Relaxed structures: Nb2Mo3N5

In Nb2Mo3N5, one N atom in 20 (site 3 of 3) was replaced by C or S. All runs used one cell of 40 atoms, in which the atoms and the lattice relaxed.

Nb2Mo3N5 (P-6m2), relaxed in HSEsol:
{"group": "P-6m2", "cell": {"a": 2.871, "c": 14.025}, "sites": [["Mo", "1a", 0, 0, 0], ["Mo", "2g", 0, 0, 0.4021], ["N", "1f", "2/3", "1/3", 0.5], ["N", "2i", "2/3", "1/3", 0.0982], ["N", "2i", "2/3", "1/3", 0.3031], ["Nb", "2g", 0, 0, 0.201]]}

Nb2Mo3N5 (P-6m2), relaxed in HSE06:
{"group": "P-6m2", "cell": {"a": 2.887, "c": 14.093}, "sites": [["Mo", "1a", 0, 0, 0], ["Mo", "2g", 0, 0, 0.4021], ["N", "1d", "1/3", "2/3", 0.5], ["N", "2h", "1/3", "2/3", 0.0983], ["N", "2h", "1/3", "2/3", 0.303], ["Nb", "2g", 0, 0, 0.201]]}

C substituting for N (site 3 of 3) in Nb2Mo3N5 (P-6m2), 1 in 20, relaxed in r2SCAN:
{"group": "P-6m2", "cell": {"a": 5.813, "c": 14.211}, "sites": [["C", "1b", 0, 0, 0.5], ["Mo", "1e", "2/3", "1/3", 0], ["Mo", "2i", "2/3", "1/3", 0.4018], ["Mo", "3j", 0.1665, 0.333, 0], ["Mo", "6n", 0.1655, 0.3309, 0.4017], ["N", "2g", 0, 0, 0.0982], ["N", "2g", 0, 0, 0.3031], ["N", "3k", 0.003, 0.5015, 0.5], ["N", "6n", 0, 0.5, 0.0982], ["N", "6n", 0.5007, 0.0015, 0.3029], ["Nb", "2i", "2/3", "1/3", 0.2008], ["Nb", "6n", 0.1667, 0.3333, 0.2007]]}

C substituting for N (site 3 of 3) in Nb2Mo3N5 (P-6m2), 1 in 20, relaxed in PBEsol:
{"group": "P-6m2", "cell": {"a": 5.774, "c": 14.14}, "sites": [["C", "1b", 0, 0, 0.5], ["Mo", "1e", "2/3", "1/3", 0], ["Mo", "2i", "2/3", "1/3", 0.4016], ["Mo", "3j", 0.1665, 0.333, 0], ["Mo", "6n", 0.1662, 0.3324, 0.4016], ["N", "2g", 0, 0, 0.0983], ["N", "2g", 0, 0, 0.303], ["N", "3k", 0.002, 0.501, 0.5], ["N", "6n", 0.0001, 0.5, 0.0982], ["N", "6n", 0.5008, 0.0015, 0.3027], ["Nb", "2i", "2/3", "1/3", 0.2007], ["Nb", "6n", 0.1666, 0.3332, 0.2007]]}

C substituting for N (site 3 of 3) in Nb2Mo3N5 (P-6m2), 1 in 20, relaxed in HSEsol:
{"group": "P-6m2", "cell": {"a": 5.744, "c": 14.031}, "sites": [["C", "1b", 0, 0, 0.5], ["Mo", "1e", "2/3", "1/3", 0], ["Mo", "2i", "2/3", "1/3", 0.4022], ["Mo", "3j", 0.1665, 0.3331, 0], ["Mo", "6n", 0.1651, 0.3303, 0.4016], ["N", "2g", 0, 0, 0.0983], ["N", "2g", 0, 0, 0.3038], ["N", "3k", 0.0042, 0.5021, 0.5], ["N", "6n", 0.5, 0, 0.0983], ["N", "6n", 0.5007, 0.0015, 0.3031], ["Nb", "2i", "2/3", "1/3", 0.2011], ["Nb", "6n", 0.1667, 0.3335, 0.2008]]}

C substituting for N (site 3 of 3) in Nb2Mo3N5 (P-6m2), 1 in 20, relaxed in HSE06:
{"group": "P-6m2", "cell": {"a": 5.775, "c": 14.097}, "sites": [["C", "1b", 0, 0, 0.5], ["Mo", "1e", "2/3", "1/3", 0], ["Mo", "2i", "2/3", "1/3", 0.4023], ["Mo", "3j", 0.1666, 0.3331, 0], ["Mo", "6n", 0.1648, 0.3295, 0.4017], ["N", "2g", 0, 0, 0.0983], ["N", "2g", 0, 0, 0.3037], ["N", "3k", 0.0046, 0.5023, 0.5], ["N", "6n", 0.5, 0, 0.0984], ["N", "6n", 0.5007, 0.0014, 0.303], ["Nb", "2i", "2/3", "1/3", 0.2012], ["Nb", "6n", 0.1668, 0.3335, 0.2008]]}

S substituting for N (site 3 of 3) in Nb2Mo3N5 (P-6m2), 1 in 20, relaxed in r2SCAN:
{"group": "P-6m2", "cell": {"a": 5.846, "c": 14.345}, "sites": [["Mo", "1e", "2/3", "1/3", 0], ["Mo", "2i", "2/3", "1/3", 0.3987], ["Mo", "3j", 0.1672, 0.3345, 0], ["Mo", "6n", 0.1784, 0.3568, 0.3966], ["N", "2g", 0, 0, 0.0966], ["N", "2g", 0, 0, 0.2955], ["N", "3k", 0.5022, 0.0045, 0.5], ["N", "6n", 0.5001, 0.0001, 0.0964], ["N", "6n", 0.5015, 0.003, 0.2966], ["Nb", "2i", "2/3", "1/3", 0.1981], ["Nb", "6n", 0.1662, 0.3323, 0.1984], ["S", "1b", 0, 0, 0.5]]}

S substituting for N (site 3 of 3) in Nb2Mo3N5 (P-6m2), 1 in 20, relaxed in PBEsol:
{"group": "P-6m2", "cell": {"a": 5.809, "c": 14.257}, "sites": [["Mo", "1e", "2/3", "1/3", 0], ["Mo", "2i", "2/3", "1/3", 0.3991], ["Mo", "3j", 0.1669, 0.3339, 0], ["Mo", "6n", 0.1774, 0.3548, 0.3967], ["N", "2g", 0, 0, 0.0967], ["N", "2g", 0, 0, 0.2963], ["N", "3k", 0.5016, 0.0032, 0.5], ["N", "6n", 0.0001, 0.5001, 0.0965], ["N", "6n", 0.5015, 0.0031, 0.2969], ["Nb", "2i", "2/3", "1/3", 0.1982], ["Nb", "6n", 0.1662, 0.3325, 0.1984], ["S", "1b", 0, 0, 0.5]]}

S substituting for N (site 3 of 3) in Nb2Mo3N5 (P-6m2), 1 in 20, relaxed in HSEsol:
{"group": "P-6m2", "cell": {"a": 5.776, "c": 14.164}, "sites": [["Mo", "1e", "2/3", "1/3", 0], ["Mo", "2i", "2/3", "1/3", 0.3987], ["Mo", "3j", 0.1674, 0.3347, 0], ["Mo", "6n", 0.1786, 0.3572, 0.3968], ["N", "2g", 0, 0, 0.0966], ["N", "2g", 0, 0, 0.2964], ["N", "3k", 0.5031, 0.0062, 0.5], ["N", "6n", 0.5001, 0.0001, 0.0963], ["N", "6n", 0.5017, 0.0034, 0.2966], ["Nb", "2i", "2/3", "1/3", 0.1981], ["Nb", "6n", 0.1663, 0.3326, 0.1985], ["S", "1b", 0, 0, 0.5]]}

S substituting for N (site 3 of 3) in Nb2Mo3N5 (P-6m2), 1 in 20, relaxed in HSE06:
{"group": "P-6m2", "cell": {"a": 5.807, "c": 14.24}, "sites": [["Mo", "1e", "2/3", "1/3", 0], ["Mo", "2i", "2/3", "1/3", 0.3986], ["Mo", "3j", 0.1675, 0.335, 0], ["Mo", "6n", 0.1789, 0.3578, 0.3968], ["N", "2g", 0, 0, 0.0966], ["N", "2g", 0, 0, 0.296], ["N", "3k", 0.5032, 0.0064, 0.5], ["N", "6n", 0.5001, 0.0002, 0.0964], ["N", "6n", 0.5017, 0.0033, 0.2964], ["Nb", "2i", "2/3", "1/3", 0.1981], ["Nb", "6n", 0.1663, 0.3326, 0.1984], ["S", "1b", 0, 0, 0.5]]}
